Monoclinic TiY3N4 from first principles

This crystal was modelled from ScAl3N4 (Pm; itself made from AlN by substitution) by replacing Al by B, then replacing Sc by Ti, then replacing B by Y.

r2SCAN: meta-GGA DFT, gave the structure
HSE06: hybrid DFT, relaxed for itself
PBEsol: plane-wave DFT, relaxed for itself
PET-OMAD-S: machine-learned potential, relaxed for itself

Computing times, on virtual CPUs of a shared AMD EPYC server
Method | k-points | One run
r2SCAN | 7×12×6 | 2 min on 1 CPU
PBEsol | 7×12×6 | 67 s on 1 CPU
r2SCAN (second run) | 7×12×6 | 1.8 min on 2 CPUs
HSE06 | 6×10×5 | 80 s on 4 CPUs
PET-OMAD-S | n/a | under 1 s on 1 CPU
One run is the wall time to compute the 8-atom cell from scratch, at fixed geometry with those k-points, plus any analysis of its bands, orbitals and charges, which differs between methods.

An atom moved by 1.1 Å as the cell relaxed, so its bonds may not be those that it was built with. The cell's proportions changed by 35% as it relaxed. HSE06 tends to make a metal's bands too wide and its moments too large, so a GGA is often nearer to measurement. The density of states is a broadened average over interpolated bands, and can be 20% or more from the value at the Fermi level itself.

The crystal is monoclinic (Pm). Its primitive cell in POSCAR format:
TiY3N4
1.0
4.892 0 -0.0026
0 3.8915 0
0.0035 0 6.6085
N Y Ti
4 3 1
Direct
0.1258 0.5 0.8273
0.5556 0 0.7095
0.0619 0 0.3327
0.5587 0.5 0.1318
0.0488 0 0.6744
0.5566 0 0.3292
0.0553 0.5 0.1612
0.5173 0.5 0.8339

At 0 K, r2SCAN finds no imaginary vibration at the zone centre.

Property | r2SCAN | HSE06 | PBEsol | PET-OMAD-S
Formation energy (eV/atom) | −1.738 | −1.608 | −1.622 | −1.667
Volume per atom (Å³) | 15.73 | 15.59 | 15.36 | 15.36
Bulk modulus (GPa) | n/a | 140 | 139 | 138
Density of states at E_F (states/eV per atom) | 0.32 | 0.22 | 0.33 | n/a
Shear modulus (GPa) | n/a | 53 | 47 | 46
Debye temperature from elasticity (K) | n/a | 439 | 412 | 406

It has no band gap in r2SCAN, and the states at the Fermi level are mainly Y d and Ti d. It has none in HSE06 either.